Relaxed structures: U3O8

Films of U3O8 with (100) faces were cut to different thicknesses. Each has the bulk's composition, and bare surfaces. The in-plane lattice was held at the bulk's, and all atoms relaxed.

U3O8 (Cmmm), spin-polarized, relaxed in PBEsol:
{"group": "Cmmm", "cell": {"a": 6.934, "b": 11.483, "c": 4.125}, "sites": [["O", "2b", 0, 0.5, 0], ["O", "2d", 0, 0, 0.5], ["O", "4j", 0, 0.3147, 0.5], ["O", "8p", 0.1845, 0.1478, 0], ["U", "2a", 0, 0, 0], ["U", "4i", 0, 0.3178, 0]]}

U3O8 (Cmmm), spin-polarized, relaxed in r2SCAN:
{"group": "Cmmm", "cell": {"a": 7.086, "b": 11.469, "c": 4.14}, "sites": [["O", "2b", 0, 0.5, 0], ["O", "2d", 0, 0, 0.5], ["O", "4j", 0, 0.3144, 0.5], ["O", "8p", 0.1815, 0.1435, 0], ["U", "2a", 0, 0, 0], ["U", "4i", 0, 0.319, 0]]}

The (100) surface of U3O8 (Cmmm), 3.5 Å film, spin-polarized, relaxed in PBEsol:
11
Lattice="4.1247 0 0 0 11.4828 0 0 0 15.5581" pbc="T T F"
O 0 3.933 6.566
O 0 7.55 6.566
O 0 0 7.779
O 2.062 2.166 7.779
U 0 2.254 7.779
U 0 5.741 7.779
O 2.062 5.741 7.779
U 0 9.229 7.779
O 2.062 9.317 7.779
O 0 3.933 8.992
O 0 7.55 8.992

The (100) surface of U3O8 (Cmmm), 6.9 Å film, spin-polarized, relaxed in PBEsol:
22
Lattice="4.1247 0 0 0 11.4828 0 0 0 19.0248" pbc="T T F"
O 0 3.875 6.615
O 0 7.608 6.615
O 0 0 7.434
U 0 5.741 7.611
O 2.062 5.741 7.607
U 0 2.128 7.835
O 2.062 2.122 7.783
U 0 9.355 7.835
O 2.062 9.361 7.783
O 0 4.105 9.093
O 0 7.378 9.093
O 0 1.636 9.932
O 0 9.846 9.932
U 0 3.614 11.19
O 2.062 3.62 11.242
U 0 7.869 11.19
O 2.062 7.863 11.242
U 0 0 11.414
O 2.062 0 11.418
O 0 5.741 11.591
O 0 1.867 12.41
O 0 9.616 12.41

The (100) surface of U3O8 (Cmmm), 6.9 Å film, spin-polarized, relaxed in r2SCAN:
22
Lattice="4.1403 0 0 0 11.4691 0 0 0 19.0248" pbc="T T F"
O 0 3.993 6.546
O 0 7.476 6.546
O 0 0 7.371
U 0 5.735 7.555
O 2.07 5.735 7.584
U 0 2.103 7.838
O 2.07 2.139 7.798
O 2.07 9.33 7.798
U 0 9.367 7.838
O 0 4.108 9.065
O 0 7.361 9.065
O 0 1.627 9.96
O 0 9.843 9.96
U 0 3.632 11.187
O 2.07 3.595 11.227
U 0 7.837 11.187
O 2.07 7.874 11.227
O 2.07 0 11.441
U 0 0 11.469
O 0 5.735 11.654
O 0 1.741 12.479
O 0 9.728 12.479

The (100) surface of U3O8 (Cmmm), 10.4 Å film, spin-polarized, relaxed in PBEsol:
33
Lattice="4.1247 0 0 0 11.4828 0 0 0 22.4916" pbc="T T F"
O 0 3.914 6.591
O 0 7.569 6.591
O 0 0 7.479
U 0 5.741 7.623
O 2.062 5.741 7.627
O 2.062 2.141 7.775
U 0 2.154 7.831
U 0 9.329 7.831
O 2.062 9.342 7.775
O 0 4.065 9.053
O 0 7.418 9.053
O 0 1.677 9.935
O 0 9.805 9.935
U 0 0 11.246
O 2.062 0 11.246
O 2.062 3.614 11.246
U 0 3.672 11.246
O 0 5.741 11.246
U 0 7.811 11.246
O 2.062 7.868 11.246
O 0 1.677 12.556
O 0 9.805 12.556
O 0 4.065 13.438
O 0 7.418 13.438
O 2.062 2.141 14.717
U 0 2.154 14.66
U 0 9.329 14.66
O 2.062 9.342 14.717
U 0 5.741 14.869
O 2.062 5.741 14.865
O 0 0 15.012
O 0 3.914 15.9
O 0 7.569 15.9
